MgCdZn2S4 (P3m1)

The starting structure is that of ZnS (P6_3mc), with 1/4 of the Zn replaced by Mg and 1/4 of the Zn replaced by Cd in one ordered arrangement.

Structure relaxed by PBE in the program VASP. Also run on that structure: the hybrid PBE0@PBE (GPAW) and GLLB-SC (GPAW). Relaxed separately: the machine-learned potential PET-OMAD-S.

Computing times, on virtual CPUs of a shared server
Method | k-points | One run
PBE (VASP) | 8×8×2 | not given
GLLB-SC (GPAW) | 8×8×2 | 49 s on 2 CPUs
PBE0@PBE (GPAW) | 5×5×1 | 92 s on 2 CPUs
PET-OMAD-S | n/a | under 1 s on 1 CPU
One run is the wall time to compute the 8-atom cell from scratch, at fixed geometry with those k-points, plus any analysis of its bands, orbitals and charges, which differs between methods.

The formation energy's elemental references include the S8 molecule.

data_MgCdZn2S4
_symmetry_space_group_name_H-M 'P3m1'
_symmetry_Int_Tables_number 156
_cell_length_a 3.973
_cell_length_b 3.973
_cell_length_c 13.064
_cell_angle_alpha 90
_cell_angle_beta 90
_cell_angle_gamma 120
loop_
_atom_site_label
_atom_site_fract_x
_atom_site_fract_y
_atom_site_fract_z
Mg1 0 0 0.7496
S1 0 0 0.9385
S2 0.6667 0.3333 0.449
S3 0.3333 0.6667 0.6856
S4 0.3333 0.6667 0.1744
Zn1 0.3333 0.6667 0.5052
Zn2 0.3333 0.6667 0.9947
Cd1 0.6667 0.3333 0.253

Mg has 4 S at 2.44 to 2.47 Å; Zn has 4 S at 2.35 to 2.41 Å; Cd has 4 S at 2.51 to 2.56 Å.

At 0 K, PBE finds no imaginary vibration at the zone centre.

Band gap (eV): PBE gives 1.60, PBE0@PBE gives 3.31, GLLB-SC gives 2.97
Formation energy (eV/atom): PBE gives −0.891, PET-OMAD-S gives −0.903
Volume per atom (Å³): PBE gives 22.33, PET-OMAD-S gives 21.37
Bulk modulus (GPa): PBE gives 61, PET-OMAD-S gives 65
Harmonic-mean electron mass (m_e): PBE gives 0.176, GLLB-SC gives 0.213
Harmonic-mean hole mass (m_e): PBE gives 0.53, GLLB-SC gives 0.63

In PBE the gap is direct; the valence edge is mainly S p; the conduction edge is mainly S s and Zn s.